Crystal record: Sr2ZnCdO2S2 (Cm)

Sr2ZnCdO2S2 was derived from SrZnOTe (Cmc21) by replacing 50% of the Zn by Cd in an ordered pattern, then replacing Te by S.

We optimised the atoms and lattice with plane-wave r2SCAN in our DFT code, keeping the symmetry. We then ran the hybrid HSE06 (VASP) on the result. For comparison we relaxed it with PBEsol (our DFT code).

Computing times, on virtual CPUs of a shared AMD EPYC server
Method | k-points | One run
r2SCAN (our DFT code) | 6×6×4 | 72 s on 1 CPU
PBEsol (our DFT code) | 6×6×4 | 59 s on 1 CPU
r2SCAN+D3(BJ) (our DFT code) | 6×6×4 | 39 s on 1 CPU
DD-r2SCANH (our DFT code) | 4×4×2 | 77 s on 1 CPU
HSE06 (VASP) | 4×4×3 | not given
One run is the wall time to compute the 8-atom cell from scratch, at fixed geometry with those k-points, plus any analysis of its bands, orbitals and charges, which differs between methods. One run of DD-r2SCANH (our DFT code) leaves out the run for its permittivity. Semilocal runs correct the energies, forces and stresses of HSE06 (VASP) for a coarse k-mesh, and a single run's time leaves them out.

The formation energy's elemental references include the S8 molecule. The HSE06 k-mesh is coarse, which can put its gap about 0.05 eV off.

The crystal is monoclinic (Cm). Its primitive cell in fractional coordinates:
a, b, c = 7.203, 7.203, 6.058 Å; α, β, γ = 91.5°, 88.5°, 147.96°
O 0.5614 0.4386 0.965
O 0.4314 0.5686 0.4223
Cd 0.5617 0.4383 0.6
Zn 0.4337 0.5663 0.0974
Sr 0.8412 0.1588 0.5082
Sr 0.1573 0.8427 0.0232
S 0.8401 0.1599 0.0056
S 0.1732 0.8268 0.5157

Band gap (eV): r2SCAN gives 2.59, HSE06 gives 3.29, PBEsol gives 2.05
Formation energy (eV/atom): r2SCAN gives −1.971, PBEsol gives −1.779
Volume per atom (Å³): r2SCAN gives 20.84, PBEsol gives 20.30
Mean static permittivity: r2SCAN gives 10.0, PBEsol gives 10.5
Bulk modulus (GPa): PBEsol gives 64
Harmonic-mean electron mass (m_e): r2SCAN gives 0.292, HSE06 gives 0.288, PBEsol gives 0.260

In r2SCAN the gap is direct; the valence edge is mainly S p and O p. The hybrid DD-r2SCANH in our DFT code disagrees on the band gap, giving 4.13 eV.

At 0 K, r2SCAN finds no imaginary vibration at the zone centre.